Crystal record: AuRhS2 (R-3m)

This crystal was built from AuCoS2 (R-3m) by replacing Co by Rh.

PBEsol: plane-wave DFT (our DFT code), gave the structure
HSE06: hybrid DFT (our DFT code), relaxed for itself
SevenNet-l3i5: machine-learned potential, relaxed for itself

Computing times, on virtual CPUs of a shared AMD EPYC server
Method | k-points | One run
PBEsol (our DFT code) | 13×13×13 | 42 s on 1 CPU
r2SCAN (our DFT code) | 13×13×13 | 30 s on 1 CPU
TASK (VASP) | 13×13×13 | not given
CAM-B3LYP (VASP) | 5×5×5 | not given
HSE06 (our DFT code) | 12×12×12 | 33 s on 12 CPUs
RPA@r2SCAN (VASP) | n/a | not given
SevenNet-l3i5 | n/a | under 1 s on 1 CPU
PBEsol+DMFT (w2dynamics) | 12×12×12 | not given
One run is the wall time to compute the 4-atom cell from scratch, at fixed geometry with those k-points, plus any analysis of its bands, orbitals and charges, which differs between methods. Semilocal runs correct the energies, forces and stresses of CAM-B3LYP (VASP) for a coarse k-mesh, and a single run's time leaves them out. The RPA's time for a cell covers about twenty starts of its program, on the primitive cell and several k-meshes, which count as one run. DMFT's k-points and times are for primitive cells, which can have fewer atoms, and one run covers its bands and all the iterations of its loop.

The formation energy's elemental references include the S8 molecule.

The crystal is trigonal (R-3m). Its primitive cell in JSON:
{"lattice_angstrom": [[-3.5199, 0.0, 0.0], [1.7599, -3.0483, 0.0], [1.7599, 1.0161, 6.9009]], "species": ["S", "S", "Rh", "Au"], "fractional": [[0.7792, 0.3896, 0.1688], [0.2208, 0.6104, 0.8312], [0.0, 0.0, 0.0], [0.0, 0.5, 0.5]]}

Rh has 6 S at 2.34 Å.

At 0 K, PBEsol finds no imaginary vibration at the zone centre, though SevenNet-l3i5 finds a vibration that is very soft or unstable. The RPA's numerical error is about 5 meV per atom in a crystal with a clear gap and 15 in one without, or at times three times that, so it doesn't resolve smaller differences. In RPA@r2SCAN (VASP), at the PBEsol geometry and so with some strain energy, this crystal's formation energy from the elements is −0.470 eV/atom.

Property | Method and value
Band gap (eV) | PBEsol gives 0.65, HSE06 gives 1.67
Formation energy (eV/atom) | PBEsol gives −0.435, HSE06 gives −0.588, SevenNet-l3i5 gives −0.367
Volume per atom (Å³) | PBEsol gives 18.51, HSE06 gives 18.93, SevenNet-l3i5 gives 19.64
Bulk modulus (GPa) | PBEsol gives 121, SevenNet-l3i5 gives 106
Harmonic-mean electron mass (m_e) | PBEsol gives 0.333, HSE06 gives 0.365
Harmonic-mean hole mass (m_e) | PBEsol gives 0.83, HSE06 gives 0.81

In PBEsol the gap is indirect. CAM-B3LYP typically makes a semiconductor's gap 2.5 eV too wide. The hybrid CAM-B3LYP in the program VASP disagrees on the band gap, giving 4.31 eV. Dynamical mean-field theory (PBEsol+DMFT in w2dynamics; U = 4.5 eV and J = 0.67 eV on Rh d; a static U of 3 eV on S p) describes the paramagnet at 600 K. Such results depend on U and J, and a gap is typically 0.6 eV off. The paramagnet is an insulator, whose states are 25% Rh d just below the gap and 46% just above. It has a gap of about 1.0 eV and no large unscreened d moment.